Relaxed structures: InGaSTe

In a sheet of InGaSTe, one Ga atom in 9 was replaced by Co, Sn or Hg. All runs used one cell of 36 atoms, in which the atoms and the in-plane lattice relaxed.

A sheet of InGaSTe, relaxed in r2SCAN:
36
Lattice="11.9028 0 0 -5.9514 10.3081 0 0 0 18.1618" pbc="T T F"
Te 1.984 1.145 6.55
Te 5.951 1.145 6.55
Te 9.919 1.145 6.55
Te 0 4.581 6.55
Te 3.968 4.581 6.55
Te 7.935 4.581 6.55
Te -1.984 8.017 6.55
Te 1.984 8.017 6.55
Te 5.951 8.017 6.55
In 0 2.291 8.112
In 3.968 2.291 8.112
In 7.935 2.291 8.112
In -1.984 5.727 8.112
In 1.984 5.727 8.112
In 5.951 5.727 8.112
In -3.968 9.163 8.112
In 0 9.163 8.112
In 3.968 9.163 8.112
Ga 0 2.291 10.728
Ga 3.968 2.291 10.728
Ga 7.935 2.291 10.728
Ga -1.984 5.727 10.728
Ga 1.984 5.727 10.728
Ga 5.951 5.727 10.728
Ga -3.968 9.163 10.728
Ga 0 9.163 10.728
Ga 3.968 9.163 10.728
S 1.984 1.145 11.632
S 5.951 1.145 11.632
S 9.919 1.145 11.632
S 0 4.581 11.632
S 3.968 4.581 11.632
S 7.935 4.581 11.632
S -1.984 8.017 11.632
S 1.984 8.017 11.632
S 5.951 8.017 11.632

A sheet of InGaSTe, relaxed in r2SCAN+rVV10:
36
Lattice="11.8226 0 0 -5.9113 10.2387 0 0 0 18.1618" pbc="T T F"
Te 1.97 1.138 6.543
Te 5.911 1.138 6.543
Te 9.852 1.138 6.543
Te 0 4.551 6.543
Te 3.941 4.551 6.543
Te 7.882 4.551 6.543
Te -1.97 7.963 6.543
Te 1.97 7.963 6.543
Te 5.911 7.963 6.543
In 0 2.275 8.116
In 3.941 2.275 8.116
In 7.882 2.275 8.116
In -1.97 5.688 8.116
In 1.97 5.688 8.116
In 5.911 5.688 8.116
In -3.941 9.101 8.116
In 0 9.101 8.116
In 3.941 9.101 8.116
Ga 0 2.275 10.724
Ga 3.941 2.275 10.724
Ga 7.882 2.275 10.724
Ga -1.97 5.688 10.724
Ga 1.97 5.688 10.724
Ga 5.911 5.688 10.724
Ga -3.941 9.101 10.724
Ga 0 9.101 10.724
Ga 3.941 9.101 10.724
S 1.97 1.138 11.638
S 5.911 1.138 11.638
S 9.852 1.138 11.638
S 0 4.551 11.638
S 3.941 4.551 11.638
S 7.882 4.551 11.638
S -1.97 7.963 11.638
S 1.97 7.963 11.638
S 5.911 7.963 11.638

Co substituting for Ga in a sheet of InGaSTe, 1 in 9, spin-polarized, relaxed in r2SCAN:
36
Lattice="11.7401 0 0 -5.8701 10.1673 0 0 0 18.1618" pbc="T T F"
Te 5.87 1.132 6.475
Te 1.911 1.156 6.498
Te 9.829 1.156 6.498
Te 0 4.466 6.498
Te 3.91 4.517 6.499
Te 7.83 4.517 6.499
Te -1.959 7.907 6.475
Te 1.959 7.907 6.475
Te 5.87 7.912 6.499
In 3.9 2.241 8.116
In 7.84 2.241 8.116
In -1.934 5.646 8.116
In 1.934 5.646 8.116
In 5.87 5.648 8.118
In 0 9.038 8.104
In -3.905 9.058 8.116
In 3.905 9.058 8.116
In 0 2.259 8.325
Ga 3.888 2.221 10.737
Ga 7.852 2.221 10.737
Ga -1.91 5.646 10.737
Ga 1.91 5.646 10.737
Ga 5.87 5.648 10.73
Ga 0 9.038 10.728
Ga -3.893 9.079 10.737
Ga 3.893 9.079 10.737
Co 0 2.259 10.954
S 5.87 1.12 11.632
S 3.903 4.513 11.616
S 7.837 4.513 11.616
S -1.948 7.913 11.632
S 1.948 7.913 11.632
S 5.87 7.92 11.616
S 1.989 1.111 11.652
S 9.751 1.111 11.652
S 0 4.556 11.652

Co substituting for Ga in a sheet of InGaSTe, 1 in 9, spin-polarized, relaxed in PBEsol (doubtful):
36
Lattice="11.6031 0 0 -5.8016 10.0486 0 0 0 18.1618" pbc="T T F"
Te 5.802 1.093 6.397
Te 3.869 4.467 6.425
Te 7.734 4.467 6.425
Te -1.913 7.828 6.397
Te 1.913 7.828 6.397
Te 5.802 7.814 6.425
Te 1.846 1.167 6.694
Te 9.757 1.167 6.694
Te 0 4.364 6.694
In 3.948 2.26 8.123
In 7.655 2.26 8.123
In -1.997 5.639 8.123
In 1.997 5.639 8.123
In 5.802 5.583 8.09
In -3.851 8.849 8.123
In 3.851 8.849 8.123
In 0 8.932 8.1
In 0 2.233 8.561
Ga 3.867 2.208 10.724
Ga 7.736 2.208 10.724
Ga -1.912 5.594 10.724
Ga 1.912 5.594 10.724
Ga 5.802 5.583 10.708
Ga -3.847 8.945 10.724
Ga 0 8.932 10.725
Ga 3.847 8.945 10.724
Co 0 2.233 11.021
S 1.857 1.161 11.485
S 9.746 1.161 11.485
S 0 4.378 11.485
S 3.867 4.466 11.635
S 7.736 4.466 11.635
S 5.802 7.817 11.635
S 5.802 1.093 11.667
S -1.913 7.827 11.667
S 1.913 7.827 11.667

Co substituting for Ga in a sheet of InGaSTe, 1 in 9, spin-polarized, relaxed in r2SCAN+rVV10:
36
Lattice="11.6627 0 0 -5.8314 10.1002 0 0 0 18.1618" pbc="T T F"
Te 1.897 1.149 6.493
Te 5.831 1.124 6.471
Te 9.766 1.149 6.493
Te 0 4.435 6.493
Te 3.884 4.487 6.495
Te 7.778 4.487 6.495
Te -1.945 7.855 6.471
Te 1.945 7.855 6.471
Te 5.831 7.859 6.495
In 3.874 2.226 8.119
In 7.789 2.226 8.119
In -1.921 5.608 8.119
In 1.921 5.608 8.119
In 5.831 5.611 8.123
In -3.878 8.999 8.119
In 0 8.978 8.109
In 3.878 8.999 8.119
In 0 2.244 8.328
Ga 3.862 2.208 10.732
Ga 7.801 2.208 10.732
Ga -1.899 5.607 10.732
Ga 1.899 5.607 10.732
Ga 5.831 5.611 10.725
Ga -3.868 9.019 10.732
Ga 0 8.978 10.724
Ga 3.868 9.019 10.732
Co 0 2.244 10.951
S 5.831 1.114 11.637
S 3.877 4.483 11.621
S 7.785 4.483 11.621
S -1.936 7.86 11.637
S 1.936 7.86 11.637
S 5.831 7.868 11.621
S 1.975 1.104 11.659
S 9.688 1.104 11.659
S 0 4.525 11.659

Sn substituting for Ga in a sheet of InGaSTe, 1 in 9, relaxed in r2SCAN:
36
Lattice="11.9426 0 0 -5.9713 10.3426 0 0 0 18.1618" pbc="T T F"
Te 5.971 1.139 6.44
Te -1.982 8.049 6.44
Te 1.982 8.049 6.44
Te 3.984 4.599 6.466
Te 7.959 4.599 6.466
Te 5.971 8.041 6.466
Te 1.88 1.213 6.635
Te 10.062 1.213 6.635
Te 0 4.469 6.635
In 4.003 2.305 8.068
In 7.939 2.305 8.068
In 5.971 5.746 8.082
In -2.007 5.762 8.068
In 2.007 5.762 8.068
In -3.975 9.171 8.068
In 0 9.193 8.05
In 3.975 9.171 8.068
In 0 2.298 8.564
Ga 4.061 2.229 10.675
Ga 7.882 2.229 10.675
Ga 5.971 5.746 10.708
Ga -1.97 5.85 10.675
Ga 1.97 5.85 10.675
Ga -3.88 9.159 10.675
Ga 0 9.193 10.686
Ga 3.88 9.159 10.675
S 3.978 4.595 11.535
S 7.965 4.595 11.535
S 5.971 8.048 11.535
S 5.971 1.139 11.584
Sn 0 2.298 11.579
S -1.982 8.049 11.584
S 1.982 8.049 11.584
S 2.423 0.9 11.694
S 9.52 0.9 11.694
S 0 5.096 11.694

Sn substituting for Ga in a sheet of InGaSTe, 1 in 9, relaxed in PBEsol:
36
Lattice="11.7995 0 0 -5.8997 10.2187 0 0 0 18.1618" pbc="T T F"
Te 5.9 1.124 6.437
Te -1.957 7.954 6.437
Te 1.957 7.954 6.437
Te 3.937 4.544 6.458
Te 7.862 4.544 6.458
Te 5.9 7.943 6.458
Te 1.846 1.205 6.604
Te 9.953 1.205 6.604
Te 0 4.402 6.604
In 3.946 2.272 8.072
In 7.853 2.272 8.072
In -1.974 5.688 8.072
In 1.974 5.688 8.072
In 5.9 5.677 8.089
In -3.928 9.071 8.072
In 0 9.083 8.069
In 3.928 9.071 8.072
In 0 2.271 8.551
Ga 4.001 2.212 10.667
Ga 7.798 2.212 10.667
Ga 5.9 5.677 10.698
Ga -1.95 5.765 10.667
Ga 1.95 5.765 10.667
Ga -3.848 9.054 10.667
Ga 0 9.083 10.686
Ga 3.848 9.054 10.667
Sn 0 2.271 11.534
S 5.9 1.133 11.594
S 3.928 4.538 11.551
S 7.872 4.538 11.551
S -1.965 7.949 11.594
S 1.965 7.949 11.594
S 5.9 7.954 11.551
S 2.394 0.889 11.731
S 9.406 0.889 11.731
S 0 5.035 11.731

Sn substituting for Ga in a sheet of InGaSTe, 1 in 9, relaxed in r2SCAN+rVV10:
36
Lattice="11.8622 0 0 -5.9311 10.2729 0 0 0 18.1618" pbc="T T F"
Te 5.931 1.13 6.435
Te -1.967 7.996 6.435
Te 1.967 7.996 6.435
Te 3.957 4.568 6.459
Te 7.905 4.568 6.459
Te 5.931 7.986 6.459
Te 1.865 1.206 6.633
Te 9.997 1.206 6.633
Te 0 4.437 6.633
In 3.978 2.29 8.072
In 7.884 2.29 8.072
In -1.996 5.725 8.072
In 1.996 5.725 8.072
In 5.931 5.707 8.083
In -3.948 9.107 8.072
In 0 9.132 8.058
In 3.948 9.107 8.072
In 0 2.283 8.572
Ga 4.033 2.219 10.669
Ga 7.83 2.219 10.669
Ga 5.931 5.707 10.701
Ga -1.961 5.807 10.669
Ga 1.961 5.807 10.669
Ga -3.86 9.095 10.669
Ga 0 9.132 10.686
Ga 3.86 9.095 10.669
S 3.95 4.563 11.542
S 7.912 4.563 11.542
S 5.931 7.995 11.542
S 5.931 1.136 11.59
Sn 0 2.283 11.576
S -1.972 7.993 11.59
S 1.972 7.993 11.59
S 2.409 0.892 11.698
S 9.453 0.892 11.698
S 0 5.065 11.698

Hg substituting for Ga in a sheet of InGaSTe, 1 in 9, relaxed in r2SCAN:
36
Lattice="11.8076 0 0 -5.9038 10.2257 0 0 0 18.1618" pbc="T T F"
Te 2.025 1.103 6.389
Te 9.783 1.103 6.389
Te 0 4.61 6.389
Te 5.904 1.151 6.522
Te 3.924 4.538 6.547
Te 7.883 4.538 6.547
Te -1.981 7.946 6.522
Te 1.981 7.946 6.522
Te 5.904 7.967 6.547
In 0 2.272 7.905
In 3.899 2.244 8.149
In 7.908 2.244 8.149
In -1.925 5.663 8.149
In 1.925 5.663 8.149
In 5.904 5.681 8.147
In -3.93 9.135 8.149
In 0 9.09 8.122
In 3.93 9.135 8.149
Hg 0 2.272 10.565
Ga 0 9.09 10.744
Ga 3.913 2.194 10.775
Ga 7.895 2.194 10.775
Ga -1.888 5.7 10.775
Ga 1.888 5.7 10.775
Ga 5.904 5.681 10.756
Ga -3.879 9.149 10.775
Ga 3.879 9.149 10.775
S 5.904 1.126 11.63
S 3.914 4.532 11.599
S 7.893 4.532 11.599
S -1.959 7.958 11.63
S 1.959 7.958 11.63
S 5.904 7.978 11.599
S 2.152 1.03 11.782
S 9.656 1.03 11.782
S 0 4.757 11.782

Hg substituting for Ga in a sheet of InGaSTe, 1 in 9, relaxed in PBEsol:
36
Lattice="11.6634 0 0 -5.8317 10.1008 0 0 0 18.1618" pbc="T T F"
Te 1.994 1.093 6.373
Te 9.669 1.093 6.373
Te 0 4.547 6.373
Te 5.832 1.142 6.513
Te 3.873 4.48 6.536
Te 7.791 4.48 6.536
Te -1.961 7.846 6.513
Te 1.961 7.846 6.513
Te 5.832 7.874 6.536
In 0 2.245 7.944
In 5.832 5.612 8.145
In 0 8.979 8.125
In 3.843 2.211 8.153
In 7.821 2.211 8.153
In -1.892 5.589 8.153
In 1.892 5.589 8.153
In -3.881 9.034 8.153
In 3.881 9.034 8.153
Hg 0 2.245 10.604
Ga 5.832 5.612 10.739
Ga 0 8.979 10.732
Ga 3.86 2.175 10.763
Ga 7.804 2.175 10.763
Ga -1.87 5.622 10.763
Ga 1.87 5.622 10.763
Ga -3.842 9.038 10.763
Ga 3.842 9.038 10.763
S 5.832 1.116 11.642
S 3.867 4.477 11.615
S 7.797 4.477 11.615
S -1.938 7.859 11.642
S 1.938 7.859 11.642
S 5.832 7.88 11.615
S 2.101 1.032 11.792
S 9.563 1.032 11.792
S 0 4.67 11.792

Hg substituting for Ga in a sheet of InGaSTe, 1 in 9, relaxed in r2SCAN+rVV10:
36
Lattice="11.7245 0 0 -5.8623 10.1537 0 0 0 18.1618" pbc="T T F"
Te 2.011 1.096 6.378
Te 9.714 1.096 6.378
Te 0 4.578 6.378
Te 5.862 1.144 6.523
Te 3.896 4.506 6.545
Te 7.828 4.506 6.545
Te -1.968 7.889 6.523
Te 1.968 7.889 6.523
Te 5.862 7.911 6.545
In 0 2.256 7.907
In 0 9.026 8.131
In 3.866 2.226 8.153
In 7.858 2.226 8.153
In -1.907 5.62 8.153
In 1.907 5.62 8.153
In 5.862 5.641 8.152
In -3.903 9.077 8.153
In 3.903 9.077 8.153
Hg 0 2.256 10.558
Ga 0 9.026 10.743
Ga 3.88 2.182 10.77
Ga 7.844 2.182 10.77
Ga 5.862 5.641 10.751
Ga -1.876 5.654 10.77
Ga 1.876 5.654 10.77
Ga -3.858 9.087 10.77
Ga 3.858 9.087 10.77
S 5.862 1.121 11.634
S 3.886 4.5 11.607
S 7.838 4.5 11.607
S -1.948 7.901 11.634
S 1.948 7.901 11.634
S 5.862 7.923 11.607
S 2.124 1.03 11.787
S 9.601 1.03 11.787
S 0 4.709 11.787
